Relaxed structures: Mg14YSn

One point defect at a time was put into Mg14YSn: Mg vacancy (site 4 of 7); C interstitial. The perfect cell has 32 atoms. Its lattice was held, and the atoms relaxed.

Mg14YSn (Amm2), relaxed in r2SCAN:
{"group": "Amm2", "cell": {"a": 10.385, "b": 6.312, "c": 11.349}, "sites": [["Mg", "2b", 0.5, 0, 0.4998], ["Mg", "2b", 0.5, 0, 0.9981], ["Mg", "4c", 0.2433, 0, 0.6598], ["Mg", "4c", 0.2566, 0, 0.1622], ["Mg", "4d", 0, 0.2461, 0.251], ["Mg", "4e", 0.5, 0.2468, 0.7473], ["Mg", "8f", 0.2566, 0.2485, 0.9095], ["Sn", "2a", 0, 0, 0.492], ["Y", "2a", 0, 0, 0.0014]]}

Mg14YSn (Amm2), relaxed in PBEsol:
{"group": "Amm2", "cell": {"a": 10.351, "b": 6.284, "c": 11.327}, "sites": [["Mg", "2b", 0.5, 0, 0.4995], ["Mg", "2b", 0.5, 0, 0.9981], ["Mg", "4c", 0.2442, 0, 0.6598], ["Mg", "4c", 0.255, 0, 0.162], ["Mg", "4d", 0, 0.2466, 0.2504], ["Mg", "4e", 0.5, 0.2473, 0.7474], ["Mg", "8f", 0.2553, 0.2486, 0.91], ["Sn", "2a", 0, 0, 0.4929], ["Y", "2a", 0, 0, 0.0008]]}

A neutral Mg vacancy (site 4 of 7) in Mg14YSn (Amm2), 32-atom cell, relaxed in r2SCAN:
31
Lattice="0 -6.312 0 10.3848 0 0 0 0 11.3491" pbc="T T T"
Sn 0.082 -3.156 0.029
Mg 5.22 -3.156 0.014
Mg 7.751 -4.76 0.994
Mg 7.751 -1.552 0.994
Mg 2.695 -4.721 1.109
Mg 2.695 -1.591 1.109
Mg 10.383 -4.71 2.783
Mg 10.383 -1.602 2.783
Mg 5.222 -4.757 2.883
Mg 5.222 -1.555 2.883
Mg 7.736 -3.156 3.811
Mg 2.683 -3.156 3.872
Mg 2.513 0 3.904
Mg 7.858 0 3.867
Y 10.383 -3.156 5.625
Mg 5.196 -3.156 5.722
Mg 5.169 0 5.722
Sn 10.359 0 5.743
Mg 2.637 -4.721 6.737
Mg 7.71 -4.715 6.691
Mg 2.637 -1.591 6.737
Mg 7.71 -1.597 6.691
Mg 10.346 -4.749 8.461
Mg 10.346 -1.563 8.461
Mg 5.162 -4.717 8.556
Mg 5.162 -1.595 8.556
Mg 7.842 -3.156 9.524
Mg 7.7 0 9.526
Mg 2.531 -3.156 9.576
Y 0.116 0 11.253
Mg 5.086 0 11.327

A neutral Mg vacancy (site 4 of 7) in Mg14YSn (Amm2), 32-atom cell, relaxed in PBEsol:
31
Lattice="0 -6.2844 0 10.3509 0 0 0 0 11.3274" pbc="T T T"
Sn 0.067 -3.142 0.029
Mg 5.202 -3.142 0.014
Mg 7.73 -4.735 0.99
Mg 7.73 -1.549 0.99
Mg 2.669 -4.703 1.082
Mg 2.669 -1.581 1.082
Mg 10.349 -4.691 2.793
Mg 10.349 -1.594 2.793
Mg 5.2 -4.733 2.874
Mg 5.2 -1.552 2.874
Mg 7.724 -3.142 3.812
Mg 2.656 -3.142 3.863
Mg 2.521 0 3.888
Mg 7.82 0 3.859
Y -0.001 -3.142 5.63
Mg 5.176 -3.142 5.71
Mg 5.157 0 5.71
Sn 10.329 0 5.723
Mg 2.619 -4.704 6.721
Mg 7.701 -4.696 6.676
Mg 2.619 -1.58 6.721
Mg 7.701 -1.589 6.676
Mg 5.143 -4.701 8.54
Mg 10.33 -4.732 8.46
Mg 5.143 -1.583 8.54
Mg 10.33 -1.553 8.46
Mg 7.816 -3.142 9.502
Mg 7.693 0 9.506
Mg 2.533 -3.142 9.56
Y 0.091 0 11.253
Mg 5.068 0 11.296

A neutral C interstitial in Mg14YSn (Amm2), 32-atom cell, relaxed in r2SCAN:
33
Lattice="0 -6.312 0 10.3848 0 0 0 0 11.3491" pbc="T T T"
Mg 5.146 0 0.031
Sn 0.007 -3.156 0.106
Mg 7.731 -4.752 1.019
Mg 2.65 -4.744 1.033
Mg 2.65 -1.568 1.033
Mg 7.731 -1.56 1.019
Mg 0.021 -4.724 2.832
Mg 0.021 -1.588 2.832
Mg 5.201 -4.756 2.859
Mg 5.201 -1.556 2.859
Mg 2.687 -3.156 3.816
Mg 7.701 -3.156 3.768
Mg 2.601 0 3.812
Mg 7.883 0 3.921
Mg 5.205 -3.156 5.665
Y 10.318 -3.156 5.725
Sn 0.154 0 5.677
Mg 5.24 0 5.688
Mg 2.682 -4.726 6.681
Mg 2.682 -1.586 6.681
Mg 7.747 -4.719 6.763
Mg 7.747 -1.593 6.763
C 9.048 -3.156 7.619
Mg 10.309 -4.756 8.472
Mg 10.309 -1.556 8.472
Mg 5.153 -4.717 8.555
Mg 5.153 -1.595 8.555
Mg 7.886 -3.156 9.508
Mg 2.627 0 9.483
Mg 2.514 -3.156 9.553
Mg 7.653 0 9.595
Mg 5.209 -3.156 11.337
Y 0.003 0 11.307

A neutral C interstitial in Mg14YSn (Amm2), 32-atom cell, relaxed in PBEsol:
33
Lattice="0 -6.2844 0 10.3509 0 0 0 0 11.3274" pbc="T T T"
Mg 5.136 0 0.03
Sn 0.005 -3.142 0.09
Mg 2.63 -4.723 1.027
Mg 7.716 -4.73 1.013
Mg 2.63 -1.561 1.027
Mg 7.716 -1.555 1.013
Mg 0.017 -4.704 2.832
Mg 0.017 -1.58 2.832
Mg 5.186 -4.733 2.853
Mg 5.186 -1.552 2.853
Mg 2.663 -3.142 3.813
Mg 7.693 -3.142 3.77
Mg 2.594 0 3.805
Mg 7.845 0 3.908
Mg 5.189 -3.142 5.656
Y 10.289 -3.142 5.725
Sn 0.14 0 5.665
Mg 5.213 0 5.675
Mg 2.661 -4.705 6.668
Mg 7.727 -4.707 6.733
Mg 2.661 -1.58 6.668
Mg 7.727 -1.578 6.733
C 9.019 -3.142 7.607
Mg 5.141 -4.698 8.537
Mg 10.286 -4.737 8.471
Mg 5.141 -1.587 8.537
Mg 10.286 -1.547 8.471
Mg 2.518 -3.142 9.531
Mg 7.847 -3.142 9.49
Mg 2.609 0 9.473
Mg 7.652 0 9.571
Mg 5.191 -3.142 11.317
Y 0.002 0 11.296
